Relaxed structures: Ca2SnO4

Biaxial strain was applied to Ca2SnO4 in the (100) plane. Positive strain is tensile. The atoms and the rest of the lattice relaxed, so that the only stress is the imposed one.

Ca2SnO4 (Pbam), +1% biaxial strain in the (100) plane, relaxed in HSE06 (VASP):
{"group": "Pbam", "cell": {"a": 5.714, "b": 9.854, "c": 3.299}, "sites": [["Ca", "4g", 0.0689, 0.3186, 0], ["O", "4g", 0.2269, 0.0472, 0], ["O", "4h", 0.1357, 0.8096, 0.5], ["Sn", "2b", 0, 0, 0.5]]}

Ca2SnO4 (Pbam), +1% biaxial strain in the (100) plane, relaxed in PBEsol (GPAW):
{"group": "Pbam", "cell": {"a": 5.704, "b": 9.765, "c": 3.297}, "sites": [["Ca", "4g", 0.0702, 0.3183, 0], ["O", "4g", 0.2286, 0.0481, 0], ["O", "4h", 0.1366, 0.8073, 0.5], ["Sn", "2b", 0, 0, 0.5]]}

Ca2SnO4 (Pbam), +1% biaxial strain in the (100) plane, relaxed in r2SCAN (VASP):
{"group": "Pbam", "cell": {"a": 5.73, "b": 9.83, "c": 3.308}, "sites": [["Ca", "4g", 0.0695, 0.3184, 0], ["O", "4g", 0.2273, 0.0479, 0], ["O", "4h", 0.1361, 0.8085, 0.5], ["Sn", "2b", 0, 0, 0.5]]}

Ca2SnO4 (Pbam), +2% biaxial strain in the (100) plane, relaxed in HSE06 (VASP):
{"group": "Pbam", "cell": {"a": 5.682, "b": 9.952, "c": 3.331}, "sites": [["Ca", "4g", 0.0681, 0.3189, 0], ["O", "4g", 0.2271, 0.0468, 0], ["O", "4h", 0.1364, 0.811, 0.5], ["Sn", "2b", 0, 0, 0.5]]}

Ca2SnO4 (Pbam), +2% biaxial strain in the (100) plane, relaxed in PBEsol (GPAW):
{"group": "Pbam", "cell": {"a": 5.671, "b": 9.862, "c": 3.33}, "sites": [["Ca", "4g", 0.0694, 0.3185, 0], ["O", "4g", 0.2288, 0.0477, 0], ["O", "4h", 0.1372, 0.8087, 0.5], ["Sn", "2b", 0, 0, 0.5]]}

Ca2SnO4 (Pbam), +2% biaxial strain in the (100) plane, relaxed in r2SCAN (VASP):
{"group": "Pbam", "cell": {"a": 5.698, "b": 9.927, "c": 3.341}, "sites": [["Ca", "4g", 0.0687, 0.3186, 0], ["O", "4g", 0.2275, 0.0475, 0], ["O", "4h", 0.1366, 0.8099, 0.5], ["Sn", "2b", 0, 0, 0.5]]}

Ca2SnO4 (Pbam), +3% biaxial strain in the (100) plane, relaxed in HSE06 (VASP):
{"group": "Pbam", "cell": {"a": 5.65, "b": 10.049, "c": 3.364}, "sites": [["Ca", "4g", 0.0675, 0.3194, 0], ["O", "4g", 0.2274, 0.0464, 0], ["O", "4h", 0.1371, 0.8124, 0.5], ["Sn", "2b", 0, 0, 0.5]]}

Ca2SnO4 (Pbam), +3% biaxial strain in the (100) plane, relaxed in PBEsol (GPAW):
{"group": "Pbam", "cell": {"a": 5.64, "b": 9.958, "c": 3.362}, "sites": [["Ca", "4g", 0.0688, 0.319, 0], ["O", "4g", 0.2291, 0.0472, 0], ["O", "4h", 0.1378, 0.81, 0.5], ["Sn", "2b", 0, 0, 0.5]]}

Ca2SnO4 (Pbam), +3% biaxial strain in the (100) plane, relaxed in r2SCAN (VASP):
{"group": "Pbam", "cell": {"a": 5.666, "b": 10.025, "c": 3.374}, "sites": [["Ca", "4g", 0.0681, 0.3189, 0], ["O", "4g", 0.2278, 0.0471, 0], ["O", "4h", 0.1372, 0.8112, 0.5], ["Sn", "2b", 0, 0, 0.5]]}

Ca2SnO4 (Pbam), +3% biaxial strain in the (100) plane, other dimensions held, relaxed in HSE06 (VASP):
{"group": "Pbam", "cell": {"a": 5.746, "b": 10.049, "c": 3.364}, "sites": [["Ca", "4g", 0.0681, 0.3184, 0], ["O", "4g", 0.2252, 0.0473, 0], ["O", "4h", 0.1368, 0.8124, 0.5], ["Sn", "2b", 0, 0, 0.5]]}

Ca2SnO4 (Pbam), +3% biaxial strain in the (100) plane, other dimensions held, relaxed in PBEsol (GPAW):
{"group": "Pbam", "cell": {"a": 5.737, "b": 9.958, "c": 3.362}, "sites": [["Ca", "4g", 0.0693, 0.3181, 0], ["O", "4g", 0.227, 0.048, 0], ["O", "4h", 0.1375, 0.8099, 0.5], ["Sn", "2b", 0, 0, 0.5]]}

Ca2SnO4 (Pbam), +3% biaxial strain in the (100) plane, other dimensions held, relaxed in r2SCAN (VASP):
{"group": "Pbam", "cell": {"a": 5.763, "b": 10.025, "c": 3.374}, "sites": [["Ca", "4g", 0.0686, 0.3181, 0], ["O", "4g", 0.2257, 0.048, 0], ["O", "4h", 0.1371, 0.8112, 0.5], ["Sn", "2b", 0, 0, 0.5]]}
